Relaxed structures: Sn5S2Se2Te

Biaxial strain was applied to Sn5S2Se2Te in the (10-10) plane. Positive strain is tensile. The atoms and the rest of the lattice relaxed, so that the only stress is the imposed one.

Sn5S2Se2Te (R3m), relaxed in HSE03:
{"group": "R3m", "cell": {"a": 4.23, "c": 53.33}, "sites": [["S", "3a", 0, 0, 0.4944], ["S", "3a", 0, 0, 0.6981], ["Se", "3a", 0, 0, 0.0968], ["Se", "3a", 0, 0, 0.3008], ["Sn", "3a", 0, 0, 0.0059], ["Sn", "3a", 0, 0, 0.1974], ["Sn", "3a", 0, 0, 0.4014], ["Sn", "3a", 0, 0, 0.6057], ["Sn", "3a", 0, 0, 0.802], ["Te", "3a", 0, 0, 0.8974]]}

Sn5S2Se2Te (R3m), -2.4% biaxial strain in the (10-10) plane, relaxed in r2SCAN (doubtful: the cell's symmetry or starting geometry may have kept it from a lower structure):
{"group": "Cm", "cell": {"a": 7.417, "b": 4.128, "c": 17.593, "beta": 97.22}, "sites": [["S", "2a", 0.0025, 0.5, 0.509], ["S", "2a", 0.298, 0, 0.8965], ["Se", "2a", 0.1954, 0.5, 0.0897], ["Se", "2a", 0.4005, 0.5, 0.7025], ["Sn", "2a", 0.1025, 0.5, 0.8029], ["Sn", "2a", 0.2019, 0, 0.6014], ["Sn", "2a", 0.3095, 0.5, 0.4161], ["Sn", "2a", 0.3955, 0, 0.1897], ["Sn", "2a", 0.4928, 0.5, 0.9887], ["Te", "2a", 0.1013, 0, 0.3035]]}

Sn5S2Se2Te (R3m), -2.4% biaxial strain in the (10-10) plane, relaxed in PBEsol:
{"group": "Cm", "cell": {"a": 7.452, "b": 4.099, "c": 16.781, "beta": 97.24}, "sites": [["S", "2a", 0.0033, 0.5, 0.5094], ["S", "2a", 0.2983, 0, 0.8959], ["Se", "2a", 0.1955, 0.5, 0.0886], ["Se", "2a", 0.4008, 0.5, 0.7024], ["Sn", "2a", 0.1018, 0.5, 0.8036], ["Sn", "2a", 0.2011, 0, 0.6013], ["Sn", "2a", 0.3084, 0.5, 0.4181], ["Sn", "2a", 0.3956, 0, 0.1891], ["Sn", "2a", 0.4935, 0.5, 0.9876], ["Te", "2a", 0.1016, 0, 0.3039]]}

Sn5S2Se2Te (R3m), -2.4% biaxial strain in the (10-10) plane, relaxed in HSE03 (doubtful: the cell's symmetry or starting geometry may have kept it from a lower structure):
{"group": "Cm", "cell": {"a": 7.45, "b": 4.129, "c": 17.449, "beta": 97.22}, "sites": [["S", "2a", 0.0001, 0.5, 0.5092], ["S", "2a", 0.2956, 0, 0.8971], ["Se", "2a", 0.1938, 0.5, 0.0906], ["Se", "2a", 0.3988, 0.5, 0.7029], ["Sn", "2a", 0.1051, 0.5, 0.8027], ["Sn", "2a", 0.2045, 0, 0.6005], ["Sn", "2a", 0.311, 0.5, 0.4158], ["Sn", "2a", 0.3966, 0, 0.1893], ["Sn", "2a", 0.4944, 0.5, 0.9883], ["Te", "2a", 0.1001, 0, 0.3037]]}

Sn5S2Se2Te (R3m), -2.4% biaxial strain in the (10-10) plane, relaxed in HSE06:
{"group": "Cm", "cell": {"a": 7.703, "b": 4.121, "c": 17.502, "beta": 95.83}, "sites": [["S", "2a", 0.2726, 0, 0.893], ["S", "2a", 0.4755, 0, 0.5041], ["Se", "2a", 0.177, 0.5, 0.0878], ["Se", "2a", 0.3808, 0.5, 0.699], ["Sn", "2a", 0.0202, 0, 0.9927], ["Sn", "2a", 0.1254, 0.5, 0.806], ["Sn", "2a", 0.224, 0, 0.6043], ["Sn", "2a", 0.3238, 0.5, 0.4185], ["Sn", "2a", 0.4139, 0, 0.1937], ["Te", "2a", 0.0869, 0, 0.3009]]}

Sn5S2Se2Te (R3m), -1.2% biaxial strain in the (10-10) plane, relaxed in r2SCAN (doubtful: the cell's symmetry or starting geometry may have kept it from a lower structure):
{"group": "Cm", "cell": {"a": 7.34, "b": 4.179, "c": 17.825, "beta": 97.57}, "sites": [["S", "2a", 0.0025, 0.5, 0.5087], ["S", "2a", 0.2983, 0, 0.8965], ["Se", "2a", 0.196, 0.5, 0.0898], ["Se", "2a", 0.4005, 0.5, 0.7024], ["Sn", "2a", 0.1019, 0.5, 0.8029], ["Sn", "2a", 0.2013, 0, 0.6015], ["Sn", "2a", 0.3072, 0.5, 0.4159], ["Sn", "2a", 0.3963, 0, 0.1899], ["Sn", "2a", 0.4951, 0.5, 0.9889], ["Te", "2a", 0.1011, 0, 0.3034]]}

Sn5S2Se2Te (R3m), -1.2% biaxial strain in the (10-10) plane, relaxed in PBEsol:
{"group": "Cm", "cell": {"a": 7.363, "b": 4.15, "c": 17.006, "beta": 97.66}, "sites": [["S", "2a", 0.0031, 0.5, 0.5093], ["S", "2a", 0.2985, 0, 0.896], ["Se", "2a", 0.1959, 0.5, 0.0888], ["Se", "2a", 0.4008, 0.5, 0.7024], ["Sn", "2a", 0.1015, 0.5, 0.8035], ["Sn", "2a", 0.2008, 0, 0.6014], ["Sn", "2a", 0.3072, 0.5, 0.4178], ["Sn", "2a", 0.396, 0, 0.1892], ["Sn", "2a", 0.4948, 0.5, 0.9879], ["Te", "2a", 0.1014, 0, 0.3038]]}

Sn5S2Se2Te (R3m), -1.2% biaxial strain in the (10-10) plane, relaxed in HSE03 (doubtful: the cell's symmetry or starting geometry may have kept it from a lower structure):
{"group": "Cm", "cell": {"a": 7.371, "b": 4.18, "c": 17.68, "beta": 97.58}, "sites": [["S", "2a", 0.0001, 0.5, 0.5089], ["S", "2a", 0.2958, 0, 0.8974], ["Se", "2a", 0.1942, 0.5, 0.0911], ["Se", "2a", 0.3987, 0.5, 0.7029], ["Sn", "2a", 0.1046, 0.5, 0.8025], ["Sn", "2a", 0.2036, 0, 0.6004], ["Sn", "2a", 0.3087, 0.5, 0.4154], ["Sn", "2a", 0.3974, 0, 0.1893], ["Sn", "2a", 0.497, 0.5, 0.9884], ["Te", "2a", 0.0998, 0, 0.3037]]}

Sn5S2Se2Te (R3m), -1.2% biaxial strain in the (10-10) plane, relaxed in HSE06:
{"group": "Cm", "cell": {"a": 7.393, "b": 4.171, "c": 17.776, "beta": 97.18}, "sites": [["S", "2a", 0.0075, 0.5, 0.5159], ["S", "2a", 0.304, 0, 0.9048], ["Se", "2a", 0.2019, 0.5, 0.097], ["Se", "2a", 0.4049, 0.5, 0.7088], ["Sn", "2a", 0.0957, 0.5, 0.7964], ["Sn", "2a", 0.1946, 0, 0.5945], ["Sn", "2a", 0.3034, 0.5, 0.4087], ["Sn", "2a", 0.3933, 0, 0.1836], ["Sn", "2a", 0.4895, 0.5, 0.983], ["Te", "2a", 0.1051, 0, 0.3074]]}

Sn5S2Se2Te (R3m), +1.2% biaxial strain in the (10-10) plane, relaxed in r2SCAN:
{"group": "Cm", "cell": {"a": 7.258, "b": 4.28, "c": 18.294, "beta": 98.38}, "sites": [["S", "2a", 0.0049, 0.5, 0.5188], ["S", "2a", 0.3005, 0, 0.9076], ["Se", "2a", 0.1974, 0.5, 0.0991], ["Se", "2a", 0.4022, 0.5, 0.7111], ["Sn", "2a", 0.1, 0.5, 0.794], ["Sn", "2a", 0.2005, 0, 0.5925], ["Sn", "2a", 0.3018, 0.5, 0.4056], ["Sn", "2a", 0.3947, 0, 0.1813], ["Sn", "2a", 0.497, 0.5, 0.9811], ["Te", "2a", 0.101, 0, 0.3088]]}

Sn5S2Se2Te (R3m), +1.2% biaxial strain in the (10-10) plane, relaxed in PBEsol:
{"group": "Cm", "cell": {"a": 7.191, "b": 4.251, "c": 17.455, "beta": 98.49}, "sites": [["S", "2a", 0.0028, 0.5, 0.5089], ["S", "2a", 0.2988, 0, 0.8961], ["Se", "2a", 0.1968, 0.5, 0.0892], ["Se", "2a", 0.4007, 0.5, 0.7024], ["Sn", "2a", 0.1008, 0.5, 0.8033], ["Sn", "2a", 0.2003, 0, 0.6014], ["Sn", "2a", 0.3043, 0.5, 0.4171], ["Sn", "2a", 0.397, 0, 0.1896], ["Sn", "2a", 0.4975, 0.5, 0.9883], ["Te", "2a", 0.101, 0, 0.3036]]}

Sn5S2Se2Te (R3m), +1.2% biaxial strain in the (10-10) plane, relaxed in HSE03:
{"group": "Cm", "cell": {"a": 7.262, "b": 4.281, "c": 18.144, "beta": 98.36}, "sites": [["S", "2a", 0.0043, 0.5, 0.5174], ["S", "2a", 0.3002, 0, 0.9065], ["Se", "2a", 0.1974, 0.5, 0.0986], ["Se", "2a", 0.4018, 0.5, 0.7102], ["Sn", "2a", 0.1005, 0.5, 0.7948], ["Sn", "2a", 0.2004, 0, 0.593], ["Sn", "2a", 0.3018, 0.5, 0.4069], ["Sn", "2a", 0.3951, 0, 0.1824], ["Sn", "2a", 0.4975, 0.5, 0.9818], ["Te", "2a", 0.101, 0, 0.3085]]}

Sn5S2Se2Te (R3m), +1.2% biaxial strain in the (10-10) plane, relaxed in HSE06:
{"group": "Cm", "cell": {"a": 7.252, "b": 4.273, "c": 18.257, "beta": 98.32}, "sites": [["S", "2a", 0.0041, 0.5, 0.518], ["S", "2a", 0.3002, 0, 0.9073], ["Se", "2a", 0.1974, 0.5, 0.0992], ["Se", "2a", 0.4018, 0.5, 0.7108], ["Sn", "2a", 0.1005, 0.5, 0.7943], ["Sn", "2a", 0.2009, 0, 0.5926], ["Sn", "2a", 0.302, 0.5, 0.4059], ["Sn", "2a", 0.3951, 0, 0.1818], ["Sn", "2a", 0.4974, 0.5, 0.9815], ["Te", "2a", 0.1007, 0, 0.3086]]}

Sn5S2Se2Te (R3m), +2.4% biaxial strain in the (10-10) plane, relaxed in r2SCAN (doubtful: the cells may differ in a second way, such as a distortion that only some of them made, so their differences needn't come from the stated change):
{"group": "Cm", "cell": {"a": 7.194, "b": 4.331, "c": 18.531, "beta": 98.87}, "sites": [["S", "2a", 0.2031, 0.5, 0.1154], ["S", "2a", 0.4987, 0, 0.5041], ["Se", "2a", 0.1002, 0, 0.3079], ["Se", "2a", 0.3033, 0, 0.9191], ["Sn", "2a", 0.0008, 0, 0.0002], ["Sn", "2a", 0.0997, 0.5, 0.7984], ["Sn", "2a", 0.1962, 0, 0.5753], ["Sn", "2a", 0.2988, 0.5, 0.3889], ["Sn", "2a", 0.401, 0, 0.1874], ["Te", "2a", 0.3982, 0.5, 0.7033]]}

Sn5S2Se2Te (R3m), +2.4% biaxial strain in the (10-10) plane, relaxed in PBEsol:
{"group": "Cm", "cell": {"a": 7.111, "b": 4.301, "c": 17.678, "beta": 98.87}, "sites": [["S", "2a", 0.0027, 0.5, 0.5078], ["S", "2a", 0.2992, 0, 0.8952], ["Se", "2a", 0.1974, 0.5, 0.0886], ["Se", "2a", 0.4008, 0.5, 0.7015], ["Sn", "2a", 0.1, 0.5, 0.8041], ["Sn", "2a", 0.1999, 0, 0.6023], ["Sn", "2a", 0.3026, 0.5, 0.4176], ["Sn", "2a", 0.3977, 0, 0.1905], ["Sn", "2a", 0.4987, 0.5, 0.9894], ["Te", "2a", 0.1009, 0, 0.3029]]}

Sn5S2Se2Te (R3m), +2.4% biaxial strain in the (10-10) plane, relaxed in HSE03 (doubtful: the cells may differ in a second way, such as a distortion that only some of them made, so their differences needn't come from the stated change):
{"group": "Cm", "cell": {"a": 7.201, "b": 4.332, "c": 18.378, "beta": 98.81}, "sites": [["S", "2a", 0.2021, 0.5, 0.1144], ["S", "2a", 0.4979, 0, 0.5034], ["Se", "2a", 0.0996, 0, 0.3072], ["Se", "2a", 0.3025, 0, 0.918], ["Sn", "2a", 0.0012, 0, 0.0009], ["Sn", "2a", 0.1003, 0.5, 0.7994], ["Sn", "2a", 0.1974, 0, 0.5761], ["Sn", "2a", 0.2993, 0.5, 0.3898], ["Sn", "2a", 0.4015, 0, 0.188], ["Te", "2a", 0.3982, 0.5, 0.7029]]}

Sn5S2Se2Te (R3m), +2.4% biaxial strain in the (10-10) plane, relaxed in HSE06 (doubtful: the cells may differ in a second way, such as a distortion that only some of them made, so their differences needn't come from the stated change):
{"group": "Cm", "cell": {"a": 7.186, "b": 4.323, "c": 18.493, "beta": 98.77}, "sites": [["S", "2a", 0.2024, 0.5, 0.1149], ["S", "2a", 0.4985, 0, 0.504], ["Se", "2a", 0.1, 0, 0.3076], ["Se", "2a", 0.3028, 0, 0.9184], ["Sn", "2a", 0.0008, 0, 0.0003], ["Sn", "2a", 0.1, 0.5, 0.7988], ["Sn", "2a", 0.197, 0, 0.5758], ["Sn", "2a", 0.299, 0.5, 0.3893], ["Sn", "2a", 0.4011, 0, 0.1876], ["Te", "2a", 0.3985, 0.5, 0.7033]]}

Sn5S2Se2Te (R3m), +2.4% biaxial strain in the (10-10) plane, other dimensions held, relaxed in r2SCAN (doubtful: two programs disagree under PBEsol):
{"group": "Cm", "cell": {"a": 7.326, "b": 4.331, "c": 18.476, "beta": 97.59}, "sites": [["S", "2a", 0.003, 0.5, 0.5048], ["S", "2a", 0.206, 0.5, 0.116], ["Se", "2a", 0.1037, 0, 0.3084], ["Se", "2a", 0.3056, 0, 0.9195], ["Sn", "2a", 0.0967, 0.5, 0.7979], ["Sn", "2a", 0.1942, 0, 0.5748], ["Sn", "2a", 0.2962, 0.5, 0.3884], ["Sn", "2a", 0.3967, 0, 0.1868], ["Sn", "2a", 0.4971, 0.5, 0.9996], ["Te", "2a", 0.4008, 0.5, 0.7037]]}

Sn5S2Se2Te (R3m), +2.4% biaxial strain in the (10-10) plane, other dimensions held, relaxed in PBEsol (doubtful: two programs disagree under PBEsol):
{"group": "Cm", "cell": {"a": 7.275, "b": 4.301, "c": 17.637, "beta": 97.9}, "sites": [["S", "2a", 0.2015, 0.5, 0.1048], ["S", "2a", 0.4981, 0, 0.4923], ["Se", "2a", 0.0999, 0, 0.2985], ["Se", "2a", 0.3031, 0, 0.9113], ["Sn", "2a", 0.0003, 0, 0.0104], ["Sn", "2a", 0.1015, 0.5, 0.8094], ["Sn", "2a", 0.1972, 0, 0.5825], ["Sn", "2a", 0.2994, 0.5, 0.3977], ["Sn", "2a", 0.3992, 0, 0.1959], ["Te", "2a", 0.3996, 0.5, 0.6972]]}

Sn5S2Se2Te (R3m), +2.4% biaxial strain in the (10-10) plane, other dimensions held, relaxed in HSE03 (doubtful: the cells may differ in a second way, such as a distortion that only some of them made, so their differences needn't come from the stated change):
{"group": "Cm", "cell": {"a": 7.328, "b": 4.332, "c": 18.328, "beta": 97.66}, "sites": [["S", "2a", 0.0025, 0.5, 0.5039], ["S", "2a", 0.2053, 0.5, 0.1149], ["Se", "2a", 0.1034, 0, 0.3076], ["Se", "2a", 0.3049, 0, 0.9185], ["Sn", "2a", 0.0969, 0.5, 0.7991], ["Sn", "2a", 0.1945, 0, 0.5756], ["Sn", "2a", 0.2967, 0.5, 0.3893], ["Sn", "2a", 0.3973, 0, 0.1874], ["Sn", "2a", 0.4976, 0.5, 0.0004], ["Te", "2a", 0.4008, 0.5, 0.7034]]}

Sn5S2Se2Te (R3m), +2.4% biaxial strain in the (10-10) plane, other dimensions held, relaxed in HSE06 (doubtful: the cells may differ in a second way, such as a distortion that only some of them made, so their differences needn't come from the stated change):
{"group": "Cm", "cell": {"a": 7.313, "b": 4.323, "c": 18.442, "beta": 97.6}, "sites": [["S", "2a", 0.0026, 0.5, 0.5046], ["S", "2a", 0.2054, 0.5, 0.1154], ["Se", "2a", 0.1034, 0, 0.3081], ["Se", "2a", 0.3052, 0, 0.9188], ["Sn", "2a", 0.0971, 0.5, 0.7984], ["Sn", "2a", 0.1945, 0, 0.5753], ["Sn", "2a", 0.2964, 0.5, 0.3888], ["Sn", "2a", 0.3971, 0, 0.187], ["Sn", "2a", 0.4975, 0.5, 0.9998], ["Te", "2a", 0.4009, 0.5, 0.7037]]}
